Relaxed structures: SnSi2O6

In SnSi2O6, every O atom was replaced by S or Se. Each began in the structure of SnSi2O6, and the atoms and the lattice relaxed within its symmetry.

SnSi2Se6 (C2), relaxed in PBE (VASP):
{"group": "C2", "cell": {"a": 11.658, "b": 6.031, "c": 7.402, "beta": 92.75}, "sites": [["Se", "4c", 0.0405, 0.6957, 0.7197], ["Se", "4c", 0.1544, 0.1548, 0.0952], ["Se", "4c", 0.2222, 0.1536, 0.6235], ["Si", "4c", 0.2298, 0.77, 0.6631], ["Sn", "2a", 0, 0.4518, 0]]}
